Tetragonal Mg2Zn2SeTe3 from first principles

Mg2Zn2SeTe3 was built from Cd2Zn2SeTe3 (P-4m2; itself made from ZnTe by substitution) by replacing Cd by Mg.

Structure relaxed by HSE06 in the program VASP. Also run on that structure: G0W0@HSE06 (VASP). Relaxed separately: r2SCAN (VASP).

Computing times, on virtual CPUs of a shared Intel Xeon server
Method | k-points | One run
HSE06 (VASP) | 3×3×1 | not given
r2SCAN (VASP) | 6×6×2 | not given
TASK (GPAW) | 6×6×2 | 7.3 min on 2 CPUs
PBEsol0 (VASP) | 3×3×1 | not given
G0W0@HSE06 (VASP) | 3×3×1 | not given
evGW0@PBEsol (VASP) | 3×3×1 | not given
G0W0+BSE (VASP) | 7×7×3 | not given
One run is the wall time to compute the 8-atom cell from scratch, at fixed geometry with those k-points, plus any analysis of its bands, orbitals and charges, which differs between methods. Semilocal runs correct the energies, forces and stresses of HSE06 (VASP) for a coarse k-mesh, and a single run's time leaves them out. The time of a method with +BSE in its name includes its semilocal bands and screening, but not the run whose gap it borrows.

The G0W0@HSE06 gap is rough, as its basis and k-mesh aren't fully converged. Spin-orbit coupling is left out of the properties listed below, though the crystal holds Te. Optical values are for the mean permittivity over polarisations, from direct transitions, broadened by 0.1 eV or more, and lack excitons, local fields and phonons. They have a k-mesh of their own (10×10×4), which can leave them a few per cent off. For G0W0@HSE06 they come from the transitions of r2SCAN, all moved by the difference between the direct gaps, which can jump by a few tenths of an eV where that gap changes its k-point or its bands. For HSE06 they come from its own bands, often on a coarser mesh. The onset of absorption is not the band gap. In tests on known crystals, it was typically 23% too low in PBEsol and 8% too low in r2SCAN, but 9% too high with the hybrid HSE06. In tests on transparent crystals, the index at 589 nm was typically 11% too high in PBEsol and 6% too high in r2SCAN, and 3 or 4% off with the hybrid HSE06. The HSE06 k-mesh is coarse, which can put its gap about 0.1 eV off.

The crystal is tetragonal, P-4m2 (No. 115), with a = 4.360 Å, c = 12.458 Å. Its sites are Zn 2g (1/2, 0, 0.3953); Se 1d (0, 0, 1/2); Mg 2g (0, 1/2, 0.1367); Te 2f (1/2, 1/2, 0.2734), 1a (0, 0, 0).

At 0 K, PBEsol in the program VASP finds no imaginary vibration at the zone centre.

Property | Method and value
Band gap (eV) | HSE06 gives 2.56, G0W0@HSE06 gives 3.14, r2SCAN gives 2.20
Formation energy (eV/atom) | HSE06 gives −0.854, r2SCAN gives −0.843
Volume per atom (Å³) | HSE06 gives 29.60, r2SCAN gives 29.42
Onset of strong absorption (10 per μm), in eV | HSE06 gives 3.45, G0W0@HSE06 gives 3.84, r2SCAN gives 2.98
Reflectance at 589 nm (%) | HSE06 gives 18.9, G0W0@HSE06 gives 17.7, r2SCAN gives 21.8

In HSE06 the gap is direct; the valence edge is mainly Te p; the conduction edge is mainly Te s and Zn s. The self-consistent evGW0@PBEsol in the program VASP gives a band gap of 2.79 eV. Excitons were added by the Bethe-Salpeter equation (G0W0+BSE, in VASP), on r2SCAN bands moved rigidly to the gap of G0W0@HSE06. The equation's k-mesh and limited bands can put its refractive index 5% off, or 10% near the absorption edge. Too narrow a borrowed gap puts the excitons too low by as much, and an index too high. In G0W0+BSE, the mean refractive index at 589 nm is 2.71.